Relaxed structures: Mn2Fe3Co2Ni3

In Mn2Fe3Co2Ni3, every Co atom was replaced by Rh, Pd or Pt. Each began in the structure of Mn2Fe3Co2Ni3, and the atoms and the lattice relaxed within its symmetry.

Mn2Fe3Pd2Ni3 (P4/mmm), held on the lattice of Mn2Fe3Co2Ni3, spin-polarized, relaxed in PBEsol:
{"group": "P4/mmm", "cell": {"a": 2.438, "c": 17.549}, "sites": [["Fe", "1a", 0, 0, 0], ["Fe", "2g", 0, 0, 0.4052], ["Mn", "2g", 0, 0, 0.1893], ["Ni", "1d", 0.5, 0.5, 0.5], ["Ni", "2h", 0.5, 0.5, 0.0956], ["Pd", "2h", 0.5, 0.5, 0.296]]}
